TlIBr6 (R-3m)

This crystal was built from CsIF6 (R-3m) by replacing Cs by Tl, then replacing F by Br.

Structure relaxed by PBEsol in the program Quantum ESPRESSO. Also run on that structure: the hybrid HSE06 (VASP). Relaxed separately: the machine-learned potential SevenNet-l3i5 and r2SCAN (GPAW).

Computing times, on virtual CPUs of a shared Intel Xeon server
Method | k-points | One run
PBEsol (Quantum ESPRESSO) | 5×5×5 | 2.8 min on 4 CPUs
r2SCAN (GPAW) | 5×5×5 | not given
mBEEF (VASP) | 5×5×5 | not given
r2SCANh (VASP) | 3×3×3 | not given
HSE06 (VASP) | 3×3×3 | not given
SevenNet-l3i5 | n/a | under 1 s on 1 CPU
One run is the wall time to compute the 8-atom cell from scratch, at fixed geometry with those k-points, plus any analysis of its bands, orbitals and charges, which differs between methods.

A machine-learned potential finds that this structure, once disturbed, distorts and gains at least 60 meV per atom. Spin-orbit coupling is left out of the properties listed below, though the crystal holds I and Tl. The formation energy's elemental references include the Br2 molecule and the I2 molecule.

data_TlIBr6
_symmetry_space_group_name_H-M 'R-3m'
_symmetry_Int_Tables_number 166
_cell_length_a 7.217
_cell_length_b 7.217
_cell_length_c 19.865
_cell_angle_alpha 90
_cell_angle_beta 90
_cell_angle_gamma 120
loop_
_atom_site_label
_atom_site_fract_x
_atom_site_fract_y
_atom_site_fract_z
Br1 0.5049 0.0099 0.0868
I1 0 0 0.5
Tl1 0 0 0

I has 6 Br at 2.67 Å.

Property | PBEsol | HSE06 | SevenNet-l3i5 | r2SCAN
Band gap (eV) | 1.04 | 1.90 | n/a | 1.42
Formation energy (eV/atom) | −0.303 | n/a | −0.216 | −0.298
Volume per atom (Å³) | 37.34 | n/a | 39.27 | 39.64
Harmonic-mean electron mass (m_e) | 0.353 | n/a | n/a | 0.440
Highest TO phonon at Γ (cm⁻¹) | n/a | n/a | 147 | 220

In PBEsol the gap is indirect; the valence edge is mainly Br p; the conduction edge is mainly Br p and I p. mBEEF in the program VASP disagrees on the harmonic-mean electron mass, giving 0.557 m_e.

At 0 K, r2SCAN finds it unstable, with imaginary vibration at the zone centre (down to 41i cm⁻¹).